Crystal record: Au2Zn3Cu3 (Pmmn)

This crystal was modelled from AuCu3 (I4/mmm) by making a 2 + 2 superlattice of Cu and Zn (100) planes.

How was it computed?
Structure relaxed by r2SCAN in the program VASP. Relaxed separately: the machine-learned potential PET-OMat-S and BEEF-vdW (VASP).

Computing times, on virtual CPUs of a shared Intel Xeon server
Method | k-points | One run
r2SCAN (VASP) | 9×5×5 | not given
r2SCAN (GPAW) | 9×5×5 | 13 min on 8 CPUs
BEEF-vdW (VASP) | 9×5×5 | not given
PET-OMat-S | n/a | under 1 s on 1 CPU
One run is the wall time to compute the 16-atom cell from scratch, at fixed geometry with those k-points, plus any analysis of its bands, orbitals and charges, which differs between methods.

BEEF-vdW is a GGA with nonlocal correlation for dispersion forces, fitted with surface chemistry in mind. The density of states is a broadened average over interpolated bands, and can be 20% or more from the value at the Fermi level itself.

Where are the atoms?
The crystal is orthorhombic (Pmmn). Its primitive cell in POSCAR format:
Au2Zn3Cu3
1.0
3.8745 0 0
0 7.7586 0
0 0 7.4055
Zn Cu Au
6 6 4
Direct
0 0 0.9891
0.5 0.5 0.2609
0.5 0.7417 0.9862
0 0.2417 0.2638
0.5 0.2583 0.9862
0 0.7583 0.2638
0 0 0.504
0.5 0.5 0.746
0.5 0.7493 0.5054
0 0.2493 0.7446
0.5 0.2507 0.5054
0 0.7507 0.7446
0 0.5 0.0046
0 0.5 0.5038
0.5 0 0.2454
0.5 0 0.7462

What does the calculation predict?
Method | Formation energy (eV/atom) | Volume per atom (Å³) | Bulk modulus (GPa) | Density of states within 0.4 eV of E_F (states/eV per atom)
r2SCAN | −0.124 | 13.91 | n/a | 0.28
PET-OMat-S | −0.127 | 14.37 | 116 | n/a
BEEF-vdW | −0.095 | 14.91 | n/a | 0.30

It has no band gap in r2SCAN.

What is known of its stability?
At 0 K, PET-OMat-S finds no imaginary vibration in a supercell of 32 atoms.